Trigonal Hf2GaAl3 from first principles

The starting structure is a calculated one from the Alexandria database (agm005684355).

Our DFT code relaxed the cell in r2SCAN, with our DFT code's soft PAW datasets, plane waves to 500 eV, Gaussian smearing of 0.1 eV. A copy was also relaxed with PBEsol (our DFT code).

Computing times, on virtual CPUs of a shared Intel Xeon server
Method | k-points | One run
r2SCAN (our DFT code) | 9×9×9 | 74 s on 1 CPU
PBEsol (our DFT code) | 9×9×9 | 38 s on 1 CPU
v2-sregTM (VASP) | 9×9×9 | not given
MS2 (GPAW) | 9×9×9 | not given
HSE06 (our DFT code) | 7×7×7 | 70 s on 4 CPUs
One run is the wall time to compute the 6-atom cell from scratch, at fixed geometry with those k-points, plus any analysis of its bands, orbitals and charges, which differs between methods.

The plasma energy is the unscreened one, from the bands' slopes on the Fermi surface, which was sampled on a fine grid of its own, and not on the k-mesh. It is not the plasmon's energy, which is shifted by transitions between bands. Among metals that have been measured, Drude fits to optical data mostly come within 10% of such values for simple and noble metals. They are up to about 40% lower for transition metals and their compounds, and lower still for strongly correlated ones. The mean over directions is a root mean square. Spin-orbit coupling can matter with Hf: in tests on metals with 5d elements, it lowered the plasma energy by 5% typically and 17% at most. The resistivity is only the part that phonons cause in a perfect, ordered crystal, by the Boltzmann equation with harmonic phonons and no thermal expansion. In tests, half of 74 compounds measured 1.1 to 2 times r2SCAN's value, or 1.2 to 2.1 times PBEsol's, in part from their defects. A quarter measured more, carbides often several times as much, and a few about a third less than was computed. Spin-orbit coupling is left out, and can matter with Hf: in tests with Ta, W, Re, Ir and Pt, leaving it out put the resistivity 4 to 36% low. The mean over directions is the inverse of the mean conductivity, and is near a polycrystal's value.

{"space_group": "R-3m (No. 166, hexagonal axes)", "abc_angstrom": [5.25, 5.25, 12.727], "angles": [90, 90, 120], "sites": [["Al", "9d", 0, 0.5, 0.5], ["Ga", "3a", 0, 0, 0], ["Hf", "6c", 0, 0, 0.3764]]}

At 0 K, r2SCAN finds no imaginary vibration in a supercell of 48 atoms.

Method | Formation energy (eV/atom) | Volume per atom (Å³) | Resistivity from phonons at 300 K (mean over directions), in μΩ cm | Drude plasma energy (mean over directions), in eV
r2SCAN | −0.508 | 16.88 | n/a | 2.23
PBEsol | −0.462 | 16.70 | 30.5 | 2.35

It has no band gap in r2SCAN, and the states at the Fermi level are mainly Hf d. It has none in HSE06 either.